Relaxed structures: MgAl2S4

One point defect at a time was put into MgAl2S4: Mg vacancy; Al-on-Mg antisite. The perfect cell has 28 atoms. Its lattice was held, and the atoms relaxed.

MgAl2S4 (Fd-3m), relaxed in r2SCAN (VASP):
{"group": "Fd-3m", "origin": 2, "cell": {"a": 10.169}, "sites": [["Al", "16d", 0, 0, 0.5], ["Mg", "8a", 0.125, 0.125, 0.125], ["S", "32e", 0.0118, 0.0118, 0.7382]]}

A neutral Mg vacancy in MgAl2S4 (Fd-3m), 28-atom cell, spin-polarized, relaxed in r2SCAN (VASP):
{"group": "P-4m2", "cell": {"a": 7.191, "c": 10.169}, "sites": [["Al", "4j", 0, 0.2517, 0.1272], ["Al", "4k", 0.258, 0.5, 0.3731], ["Mg", "1b", 0.5, 0.5, 0], ["Mg", "2g", 0, 0.5, 0.7492], ["S", "4j", 0, 0.2248, 0.8851], ["S", "4j", 0, 0.2868, 0.3649], ["S", "4k", 0.2278, 0.5, 0.1342], ["S", "4k", 0.274, 0.5, 0.6137]]}

A neutral Mg vacancy in MgAl2S4 (Fd-3m), 28-atom cell, spin-polarized, relaxed in PBEsol (VASP) (doubtful):
{"group": "P-4m2", "cell": {"a": 7.18, "c": 10.153}, "sites": [["Al", "4j", 0, 0.2498, 0.1294], ["Al", "4k", 0.2508, 0.5, 0.376], ["Mg", "1b", 0.5, 0.5, 0], ["Mg", "2g", 0, 0.5, 0.7475], ["S", "4j", 0, 0.2268, 0.888], ["S", "4j", 0, 0.2762, 0.365], ["S", "4k", 0.2271, 0.5, 0.1365], ["S", "4k", 0.2753, 0.5, 0.6139]]}

A neutral Al-on-Mg antisite in MgAl2S4 (Fd-3m), 28-atom cell, relaxed in r2SCAN (VASP):
{"group": "P-4m2", "cell": {"a": 7.191, "c": 10.169}, "sites": [["Al", "1d", 0, 0, 0.5], ["Al", "4j", 0, 0.2477, 0.1246], ["Al", "4k", 0.255, 0.5, 0.3783], ["Mg", "1b", 0.5, 0.5, 0], ["Mg", "2g", 0, 0.5, 0.7503], ["S", "4j", 0, 0.2272, 0.8865], ["S", "4j", 0, 0.2633, 0.3719], ["S", "4k", 0.2243, 0.5, 0.1412], ["S", "4k", 0.2729, 0.5, 0.6142]]}

A neutral Al-on-Mg antisite in MgAl2S4 (Fd-3m), 28-atom cell, relaxed in PBEsol (VASP):
{"group": "P-4m2", "cell": {"a": 7.18, "c": 10.153}, "sites": [["Al", "1d", 0, 0, 0.5], ["Al", "4j", 0, 0.2477, 0.1247], ["Al", "4k", 0.2545, 0.5, 0.3784], ["Mg", "1b", 0.5, 0.5, 0], ["Mg", "2g", 0, 0.5, 0.7503], ["S", "4j", 0, 0.227, 0.8866], ["S", "4j", 0, 0.2641, 0.3715], ["S", "4k", 0.224, 0.5, 0.1414], ["S", "4k", 0.2731, 0.5, 0.6142]]}
